Tetragonal CoNiAg from first principles

This crystal was modelled from CoNiCu (Imm2; itself made from Co by substitution) by replacing Cu by Ag.

How was it computed?
Structure relaxed by r2SCAN in our DFT code. Also run on that structure: GAM (VASP). Relaxed separately: PBEsol (our DFT code) and the machine-learned potential MACE-MPA-0.

Computing times, on virtual CPUs of a shared AMD EPYC server
Method | k-points | One run
r2SCAN (our DFT code) | 16×16×16 | 2.6 min on 2 CPUs
PBEsol (our DFT code) | 16×16×16 | 97 s on 1 CPU
GAM (VASP) | 16×16×16 | not given
r2SCAN (our DFT code, second run) | 16×16×16 | 96 s on 1 CPU
HSE06 (our DFT code) | 13×13×13 | 80 s on 16 CPUs
MACE-MPA-0 | n/a | under 1 s on 1 CPU
PBEsol+DMFT (w2dynamics) | 16×16×16 | not given
One run is the wall time to compute the 3-atom cell from scratch, at fixed geometry with those k-points, plus any analysis of its bands, orbitals and charges, which differs between methods. DMFT's k-points and times are for primitive cells, which can have fewer atoms, and one run covers its bands and all the iterations of its loop.

The cell's proportions changed by 96% as it relaxed. r2SCAN tends to overstate a metal's moments. GAM is a nonseparable gradient functional of the Minnesota family, made for molecules, including those with transition metals. The density of states is a broadened average over interpolated bands, and can be 20% or more from the value at the Fermi level itself. Bulk CoNiAg was computed with parallel spins. At its relaxed geometry under PBEsol, one antiparallel start ends within 15 meV per magnetic atom, so the true order is left open.

Where are the atoms?
data_CoNiAg
_symmetry_space_group_name_H-M 'I4mm'
_symmetry_Int_Tables_number 107
_cell_length_a 2.66
_cell_length_b 2.66
_cell_length_c 11
_cell_angle_alpha 90
_cell_angle_beta 90
_cell_angle_gamma 90
loop_
_atom_site_label
_atom_site_fract_x
_atom_site_fract_y
_atom_site_fract_z
Co1 0 0 0.6494
Ni1 0 0 0.0161
Ag1 0 0 0.3345

What does the calculation predict?
Property | r2SCAN | PBEsol | MACE-MPA-0 | GAM
Formation energy (eV/atom) | 0.255 | 0.241 | 0.236 | n/a
Spin moment per atom (μB) | 0.85 | 0.76 | n/a | 0.81
Volume per atom (Å³) | 12.97 | 12.57 | 13.37 | n/a
Bulk modulus (GPa) | n/a | 173 | 135 | n/a
Density of states at E_F (states/eV per atom) | 0.72 | 0.92 | n/a | 0.90
Shear modulus (GPa) | n/a | 71 | 55 | n/a

It has no band gap in r2SCAN, and the states at the Fermi level are mainly Co d and Ni d. Dynamical mean-field theory (PBEsol+DMFT in w2dynamics; U = 7.3 eV and J = 0.88 eV on Co d; U = 8.5 eV and J = 0.93 eV on Ni d) describes the paramagnet at 600 K. Such results depend on U and J. The paramagnet is a metal whose quasiparticles are damped, so its mass enhancement is rough. It has a mass enhancement of 5.4 and unscreened d moments of up to 1.5 μB.

What is known of its stability?
At 0 K, r2SCAN finds no imaginary vibration at the zone centre. In r2SCAN it is unstable against its elements.